Crystal record: Sn3ZnSSe3 (Amm2)

Sn3ZnSSe3 was derived from Cd3ZnSSe3 (Amm2; itself made from CdSe by substitution) by replacing Cd by Sn.

Method
VASP relaxed the cell in PBEsol, with PBE PAW potentials (S, Zn, Se, Sn_d), a 450 eV cutoff, Gaussian smearing of 0.02 eV. A copy was also relaxed with the machine-learned potential PET-OMAD-S, r2SCAN-L (VASP) and the hybrid HSE06 (VASP).

Computing times, on virtual CPUs of a shared Intel Xeon server
Method | k-points | One run
PBEsol (VASP) | 7×4×4 | 95 s on 1 CPU
r2SCAN-L (VASP) | 7×4×4 | 2.7 min on 2 CPUs
HSE06 (VASP) | 4×2×2 | 2 min on 16 CPUs
PET-OMAD-S | n/a | under 1 s on 1 CPU
One run is the wall time to compute the 8-atom cell from scratch, at fixed geometry with those k-points, plus any analysis of its bands, orbitals and charges, which differs between methods. Semilocal runs correct the energies, forces and stresses of HSE06 (VASP) for a coarse k-mesh, and a single run's time leaves them out.

The cell's proportions changed by 83% as it relaxed. The formation energy's elemental references include the S8 molecule. r2SCAN-L is an orbital-free form of r2SCAN, which takes the density's Laplacian in place of the kinetic energy density.

Structure
Orthorhombic, Amm2 (No. 38), with a = 4.111 Å, b = 11.196 Å, c = 8.689 Å
S 2b (1/2, 0, 0.646)
Zn 2a (0, 0, 0.009)
Se 2b (1/2, 0, 0.171), 4d (0, 0.2793, 0.422)
Sn 4e (1/2, 0.2600, 0.191), 2a (0, 0, 0.448)

Zn has 4 Se at 2.49 to 2.58 Å.

Stability
At 0 K, PBEsol finds no imaginary vibration at the zone centre.

Properties
Property | PBEsol | PET-OMAD-S | r2SCAN-L | HSE06
Formation energy (eV/atom) | −0.415 | −0.424 | −0.440 | −0.412
Volume per atom (Å³) | 25.00 | 25.04 | 26.78 | 26.31
Bulk modulus (GPa) | 42 | 39 | n/a | n/a
Shear modulus (GPa) | 17 | 18 | n/a | n/a
Debye temperature from elasticity (K) | 197 | 201 | n/a | n/a
Highest TO phonon at Γ (cm⁻¹) | 216 | 218 | n/a | n/a

It has no band gap in PBEsol.